Relaxed structures: Sr2Pd3ZnSi4

The amount of As in Sr2Pd3ZnSi4 was varied, by putting it in place of one Si atom (site 2 of 3) in cells of 50, 20 and 10 atoms. In each cell the atoms and the lattice relaxed.

Sr2Pd3ZnSi4 (P-4m2), relaxed in PBEsol (our DFT code):
{"group": "P-4m2", "cell": {"a": 4.237, "c": 10.085}, "sites": [["Pd", "1a", 0, 0, 0], ["Pd", "2g", 0, 0.5, 0.3786], ["Si", "1c", 0.5, 0.5, 0.5], ["Si", "1d", 0, 0, 0.5], ["Si", "2g", 0, 0.5, 0.1329], ["Sr", "2g", 0, 0.5, 0.7489], ["Zn", "1b", 0.5, 0.5, 0]]}

Sr2Pd3ZnSi4 (P-4m2), relaxed in WC (GPAW):
{"group": "P-4m2", "cell": {"a": 4.246, "c": 10.134}, "sites": [["Pd", "1a", 0, 0, 0], ["Pd", "2g", 0, 0.5, 0.3783], ["Si", "1c", 0.5, 0.5, 0.5], ["Si", "1d", 0, 0, 0.5], ["Si", "2g", 0, 0.5, 0.1329], ["Sr", "2g", 0, 0.5, 0.7492], ["Zn", "1b", 0.5, 0.5, 0]]}

Sr2Pd3ZnSi4 (P-4m2), relaxed in LAK (VASP):
{"group": "P-4m2", "cell": {"a": 4.312, "c": 10.316}, "sites": [["Pd", "1a", 0, 0, 0], ["Pd", "2g", 0, 0.5, 0.3798], ["Si", "1c", 0.5, 0.5, 0.5], ["Si", "1d", 0, 0, 0.5], ["Si", "2g", 0, 0.5, 0.1319], ["Sr", "2g", 0, 0.5, 0.748], ["Zn", "1b", 0.5, 0.5, 0]]}

Sr2Pd3ZnSi4 (P-4m2), relaxed in HSE06 (our DFT code):
{"group": "P-4m2", "cell": {"a": 4.275, "c": 10.154}, "sites": [["Pd", "1a", 0, 0, 0], ["Pd", "2g", 0, 0.5, 0.381], ["Si", "1c", 0.5, 0.5, 0.5], ["Si", "1d", 0, 0, 0.5], ["Si", "2g", 0, 0.5, 0.1328], ["Sr", "2g", 0, 0.5, 0.7483], ["Zn", "1b", 0.5, 0.5, 0]]}

Sr2Pd3ZnSi4 (P-4m2), relaxed in HISS (our DFT code):
{"group": "P-4m2", "cell": {"a": 4.263, "c": 10.142}, "sites": [["Pd", "1a", 0, 0, 0], ["Pd", "2g", 0, 0.5, 0.3811], ["Si", "1c", 0.5, 0.5, 0.5], ["Si", "1d", 0, 0, 0.5], ["Si", "2g", 0, 0.5, 0.1321], ["Sr", "2g", 0, 0.5, 0.7482], ["Zn", "1b", 0.5, 0.5, 0]]}

Sr2Pd3ZnSi4 (P-4m2), relaxed in rev-vdW-DF2 (CP2K):
{"group": "P-4m2", "cell": {"a": 4.291, "c": 10.18}, "sites": [["Pd", "1a", 0, 0, 0], ["Pd", "2g", 0, 0.5, 0.3794], ["Si", "1c", 0.5, 0.5, 0.5], ["Si", "1d", 0, 0, 0.5], ["Si", "2g", 0, 0.5, 0.1335], ["Sr", "2g", 0, 0.5, 0.749], ["Zn", "1b", 0.5, 0.5, 0]]}

As substituting for Si (site 2 of 3) in Sr2Pd3ZnSi4 (P-4m2), 5% As, relaxed in r2SCAN (our DFT code):
{"group": "P-4", "cell": {"a": 9.587, "c": 10.15}, "sites": [["As", "1b", 0, 0, 0.5], ["Pd", "1a", 0, 0, 0], ["Pd", "2g", 0, 0.5, 0.3711], ["Pd", "4h", 0.1059, 0.7889, 0.6151], ["Pd", "4h", 0.1988, 0.6009, 0.9995], ["Pd", "4h", 0.3038, 0.3965, 0.6227], ["Si", "1d", 0.5, 0.5, 0.5], ["Si", "2g", 0, 0.5, 0.1274], ["Si", "4h", 0.0997, 0.8005, 0.8652], ["Si", "4h", 0.1016, 0.3106, 0.4994], ["Si", "4h", 0.1999, 0.5896, 0.4993], ["Si", "4h", 0.2998, 0.3984, 0.8702], ["Sr", "2g", 0, 0.5, 0.7518], ["Sr", "4h", 0.0989, 0.8026, 0.2556], ["Sr", "4h", 0.3019, 0.3986, 0.2482], ["Zn", "1c", 0.5, 0.5, 0], ["Zn", "4h", 0.099, 0.2957, 0.9993]]}

As substituting for Si (site 2 of 3) in Sr2Pd3ZnSi4 (P-4m2), 5% As, relaxed in PBEsol (our DFT code):
{"group": "P-4", "cell": {"a": 9.509, "c": 10.061}, "sites": [["As", "1b", 0, 0, 0.5], ["Pd", "1a", 0, 0, 0], ["Pd", "2g", 0, 0.5, 0.3726], ["Pd", "4h", 0.1046, 0.7906, 0.6178], ["Pd", "4h", 0.199, 0.6011, 0.9996], ["Pd", "4h", 0.3031, 0.3976, 0.6237], ["Si", "1d", 0.5, 0.5, 0.5], ["Si", "2g", 0, 0.5, 0.129], ["Si", "4h", 0.0997, 0.8005, 0.8649], ["Si", "4h", 0.1019, 0.3079, 0.4995], ["Si", "4h", 0.2006, 0.5922, 0.4993], ["Si", "4h", 0.2995, 0.399, 0.8694], ["Sr", "2g", 0, 0.5, 0.751], ["Sr", "4h", 0.099, 0.8019, 0.2547], ["Sr", "4h", 0.3013, 0.3991, 0.2486], ["Zn", "1c", 0.5, 0.5, 0], ["Zn", "4h", 0.099, 0.2965, 0.9996]]}

As substituting for Si (site 2 of 3) in Sr2Pd3ZnSi4 (P-4m2), 5% As, relaxed in HSE06 (our DFT code):
{"group": "P-4", "cell": {"a": 9.586, "c": 10.144}, "sites": [["As", "1b", 0, 0, 0.5], ["Pd", "1a", 0, 0, 0], ["Pd", "2g", 0, 0.5, 0.3696], ["Pd", "4h", 0.106, 0.7894, 0.6127], ["Pd", "4h", 0.1993, 0.6002, 0.9993], ["Pd", "4h", 0.3033, 0.3955, 0.6203], ["Si", "1d", 0.5, 0.5, 0.5], ["Si", "2g", 0, 0.5, 0.1269], ["Si", "4h", 0.1, 0.3115, 0.4987], ["Si", "4h", 0.1, 0.8001, 0.8639], ["Si", "4h", 0.1984, 0.5889, 0.4992], ["Si", "4h", 0.3001, 0.3981, 0.8686], ["Sr", "2g", 0, 0.5, 0.7515], ["Sr", "4h", 0.0989, 0.8031, 0.256], ["Sr", "4h", 0.3023, 0.3984, 0.2494], ["Zn", "1c", 0.5, 0.5, 0], ["Zn", "4h", 0.0996, 0.2951, 0.9989]]}

As substituting for Si (site 2 of 3) in Sr2Pd3ZnSi4 (P-4m2), 5% As, relaxed in HISS (our DFT code):
{"group": "P-4", "cell": {"a": 9.559, "c": 10.137}, "sites": [["As", "1b", 0, 0, 0.5], ["Pd", "1a", 0, 0, 0], ["Pd", "2g", 0, 0.5, 0.3625], ["Pd", "4h", 0.1079, 0.7887, 0.61], ["Pd", "4h", 0.2001, 0.5995, 0.9987], ["Pd", "4h", 0.3031, 0.3928, 0.6185], ["Si", "1d", 0.5, 0.5, 0.5], ["Si", "2g", 0, 0.5, 0.1226], ["Si", "4h", 0.0968, 0.3155, 0.4977], ["Si", "4h", 0.1002, 0.8, 0.8641], ["Si", "4h", 0.195, 0.5854, 0.4988], ["Si", "4h", 0.3006, 0.3974, 0.8686], ["Sr", "2g", 0, 0.5, 0.7531], ["Sr", "4h", 0.099, 0.8045, 0.2565], ["Sr", "4h", 0.3034, 0.3976, 0.2497], ["Zn", "1c", 0.5, 0.5, 0], ["Zn", "4h", 0.1003, 0.2936, 0.9978]]}

As substituting for Si (site 2 of 3) in Sr2Pd3ZnSi4 (P-4m2), 12.5% As, relaxed in r2SCAN (our DFT code):
{"group": "I-42m", "cell": {"a": 6.094, "c": 20.255}, "sites": [["As", "2b", 0, 0, 0.5], ["Pd", "4e", 0, 0, 0.2508], ["Pd", "8i", 0.2407, 0.2407, 0.0607], ["Si", "2a", 0, 0, 0], ["Si", "4c", 0, 0.5, 0], ["Si", "8i", 0.2471, 0.2471, 0.1846], ["Sr", "8i", 0.2467, 0.2467, 0.3755], ["Zn", "4d", 0, 0.5, 0.25]]}

As substituting for Si (site 2 of 3) in Sr2Pd3ZnSi4 (P-4m2), 12.5% As, relaxed in PBEsol (our DFT code):
{"group": "I-42m", "cell": {"a": 6.036, "c": 20.129}, "sites": [["As", "2b", 0, 0, 0.5], ["Pd", "4e", 0, 0, 0.2508], ["Pd", "8i", 0.2418, 0.2418, 0.0614], ["Si", "2a", 0, 0, 0], ["Si", "4c", 0, 0.5, 0], ["Si", "8i", 0.2473, 0.2473, 0.1841], ["Sr", "8i", 0.2471, 0.2471, 0.3755], ["Zn", "4d", 0, 0.5, 0.25]]}

As substituting for Si (site 2 of 3) in Sr2Pd3ZnSi4 (P-4m2), 12.5% As, relaxed in HSE06 (our DFT code):
{"group": "I-42m", "cell": {"a": 6.091, "c": 20.255}, "sites": [["As", "2b", 0, 0, 0.5], ["Pd", "4e", 0, 0, 0.2509], ["Pd", "8i", 0.241, 0.241, 0.0598], ["Si", "2a", 0, 0, 0], ["Si", "4c", 0, 0.5, 0], ["Si", "8i", 0.2467, 0.2467, 0.1842], ["Sr", "8i", 0.2465, 0.2465, 0.3757], ["Zn", "4d", 0, 0.5, 0.25]]}

As substituting for Si (site 2 of 3) in Sr2Pd3ZnSi4 (P-4m2), 12.5% As, relaxed in HISS (our DFT code):
{"group": "I-42m", "cell": {"a": 6.078, "c": 20.205}, "sites": [["As", "2b", 0, 0, 0.5], ["Pd", "4e", 0, 0, 0.251], ["Pd", "8i", 0.2411, 0.2411, 0.0596], ["Si", "2a", 0, 0, 0], ["Si", "4c", 0, 0.5, 0], ["Si", "8i", 0.2466, 0.2466, 0.1847], ["Sr", "8i", 0.2464, 0.2464, 0.3758], ["Zn", "4d", 0, 0.5, 0.25]]}

As substituting for Si (site 2 of 3) in Sr2Pd3ZnSi4 (P-4m2), 25% As, relaxed in r2SCAN (our DFT code):
10
Lattice="0 -4.3392 0 4.3392 0 0 0 0 10.1192" pbc="T T T"
Zn 2.17 -2.17 0
Pd 0 0 0
Si 2.17 0 1.302
Sr 0 -2.17 2.544
Pd 2.17 0 3.774
Si 2.17 -2.17 5.06
As 0 0 5.06
Pd 0 -2.17 6.345
Sr 2.17 0 7.576
Si 0 -2.17 8.817

As substituting for Si (site 2 of 3) in Sr2Pd3ZnSi4 (P-4m2), 25% As, relaxed in PBEsol (our DFT code):
10
Lattice="0 -4.2961 0 4.2961 0 0 0 0 10.0613" pbc="T T T"
Zn 2.148 -2.148 0
Pd 0 0 0
Si 2.148 0 1.303
Sr 0 -2.148 2.526
Pd 2.148 0 3.745
Si 2.148 -2.148 5.031
As 0 0 5.031
Pd 0 -2.148 6.316
Sr 2.148 0 7.535
Si 0 -2.148 8.758

As substituting for Si (site 2 of 3) in Sr2Pd3ZnSi4 (P-4m2), 25% As, relaxed in WC (GPAW):
10
Lattice="0 -4.3119 0 4.3119 0 0 0 0 10.0797" pbc="T T T"
Zn 2.156 -2.156 0
Pd 0 0 0
Si 2.156 0 1.303
Sr 0 -2.156 2.529
Pd 2.156 0 3.749
Si 2.156 -2.156 5.04
As 0 0 5.04
Pd 0 -2.156 6.331
Sr 2.156 0 7.551
Si 0 -2.156 8.776

As substituting for Si (site 2 of 3) in Sr2Pd3ZnSi4 (P-4m2), 25% As, relaxed in LAK (VASP):
10
Lattice="0 -4.3841 0 4.3841 0 0 0 0 10.2832" pbc="T T T"
Zn 2.192 -2.192 0
Pd 0 0 0
Si 2.192 0 1.323
Sr 0 -2.192 2.582
Pd 2.192 0 3.821
Si 2.192 -2.192 5.142
As 0 0 5.142
Pd 0 -2.192 6.462
Sr 2.192 0 7.701
Si 0 -2.192 8.961

As substituting for Si (site 2 of 3) in Sr2Pd3ZnSi4 (P-4m2), 25% As, relaxed in HSE06 (our DFT code):
10
Lattice="0 -4.3356 0 4.3356 0 0 0 0 10.1311" pbc="T T T"
Zn 2.168 -2.168 0
Pd 0 0 0
Si 2.168 0 1.308
Sr 0 -2.168 2.553
Pd 2.168 0 3.785
Si 2.168 -2.168 5.066
As 0 0 5.066
Pd 0 -2.168 6.347
Sr 2.168 0 7.578
Si 0 -2.168 8.823

As substituting for Si (site 2 of 3) in Sr2Pd3ZnSi4 (P-4m2), 25% As, relaxed in HISS (our DFT code):
10
Lattice="0 -4.3252 0 4.3252 0 0 0 0 10.1097" pbc="T T T"
Zn 2.163 -2.163 0
Pd 0 0 0
Si 2.163 0 1.295
Sr 0 -2.163 2.55
Pd 2.163 0 3.779
Si 2.163 -2.163 5.055
As 0 0 5.055
Pd 0 -2.163 6.331
Sr 2.163 0 7.56
Si 0 -2.163 8.815

As substituting for Si (site 2 of 3) in Sr2Pd3ZnSi4 (P-4m2), 25% As, relaxed in rev-vdW-DF2 (CP2K):
10
Lattice="0 -4.3594 0 4.3594 0 0 0 0 10.1481" pbc="T T T"
Zn 2.18 -2.18 0
Pd 0 0 0
Si 2.18 0 1.315
Sr 0 -2.18 2.543
Pd 2.18 0 3.769
Si 2.18 -2.18 5.074
As 0 0 5.074
Pd 0 -2.18 6.379
Sr 2.18 0 7.605
Si 0 -2.18 8.833
